Relaxed structures: NaLiCrO4

In NaLiCrO4, every Cr atom was replaced by Mo or W. Each began in the structure of NaLiCrO4, and the atoms and the lattice relaxed within its symmetry.

NaLiCrO4 (I-4), relaxed in PBEsol (VASP):
{"group": "I-4", "cell": {"a": 5.153, "c": 7.879}, "sites": [["Cr", "2d", 0, 0.5, 0.75], ["Li", "2b", 0, 0, 0.5], ["Na", "2a", 0, 0, 0], ["O", "8g", 0.1517, 0.2866, 0.6302]]}

NaLiCrO4 (I-4), relaxed in r2SCAN (VASP):
{"group": "I-4", "cell": {"a": 5.142, "c": 7.829}, "sites": [["Cr", "2d", 0, 0.5, 0.75], ["Li", "2b", 0, 0, 0.5], ["Na", "2a", 0, 0, 0], ["O", "8g", 0.1547, 0.2858, 0.6291]]}

NaLiCrO4 (I-4), relaxed in PBEsol+U (SIESTA):
{"group": "I-4", "cell": {"a": 5.19, "c": 7.76}, "sites": [["Cr", "2d", 0, 0.5, 0.75], ["Li", "2b", 0, 0, 0.5], ["Na", "2a", 0, 0, 0], ["O", "8g", 0.1532, 0.2888, 0.6292]]}

NaLiMoO4 (I-4), relaxed in HSE06 (VASP):
{"group": "I-4", "cell": {"a": 5.24, "c": 8.288}, "sites": [["Li", "2b", 0, 0, 0.5], ["Mo", "2d", 0, 0.5, 0.75], ["Na", "2a", 0, 0, 0], ["O", "8g", 0.1622, 0.2803, 0.6267]]}

NaLiMoO4 (I-4), relaxed in PBEsol (VASP):
{"group": "I-4", "cell": {"a": 5.24, "c": 8.212}, "sites": [["Li", "2b", 0, 0, 0.5], ["Mo", "2d", 0, 0.5, 0.75], ["Na", "2a", 0, 0, 0], ["O", "8g", 0.1646, 0.2786, 0.6252]]}

NaLiMoO4 (I-4), relaxed in r2SCAN (VASP):
{"group": "I-4", "cell": {"a": 5.209, "c": 8.195}, "sites": [["Li", "2b", 0, 0, 0.5], ["Mo", "2d", 0, 0.5, 0.75], ["Na", "2a", 0, 0, 0], ["O", "8g", 0.1669, 0.2781, 0.625]]}

NaLiWO4 (I-4), relaxed in r2SCAN (VASP):
{"group": "I-4", "cell": {"a": 5.215, "c": 8.253}, "sites": [["Li", "2b", 0, 0, 0.5], ["Na", "2a", 0, 0, 0], ["O", "8g", 0.1688, 0.2766, 0.6245], ["W", "2d", 0, 0.5, 0.75]]}

NaLiWO4 (I-4), relaxed in PBEsol+U (SIESTA):
{"group": "I-4", "cell": {"a": 5.326, "c": 7.95}, "sites": [["Li", "2b", 0, 0, 0.5], ["Na", "2a", 0, 0, 0], ["O", "8g", 0.1672, 0.2802, 0.6218], ["W", "2d", 0, 0.5, 0.75]]}

NaLiWO4 (I-4), held on the lattice of NaLiCrO4, relaxed in HSE06 (VASP):
{"group": "I-4", "cell": {"a": 5.161, "c": 7.902}, "sites": [["Li", "2b", 0, 0, 0.5], ["Na", "2a", 0, 0, 0], ["O", "8g", 0.1716, 0.2747, 0.6226], ["W", "2d", 0, 0.5, 0.75]]}

NaLiWO4 (I-4), held on the lattice of NaLiCrO4, relaxed in PBEsol (VASP):
{"group": "I-4", "cell": {"a": 5.153, "c": 7.88}, "sites": [["Li", "2b", 0, 0, 0.5], ["Na", "2a", 0, 0, 0], ["O", "8g", 0.174, 0.2727, 0.6219], ["W", "2d", 0, 0.5, 0.75]]}

NaLiWO4 (I-4), held on the lattice of NaLiCrO4, relaxed in r2SCAN (VASP):
{"group": "I-4", "cell": {"a": 5.142, "c": 7.829}, "sites": [["Li", "2b", 0, 0, 0.5], ["Na", "2a", 0, 0, 0], ["O", "8g", 0.1752, 0.2729, 0.6215], ["W", "2d", 0, 0.5, 0.75]]}
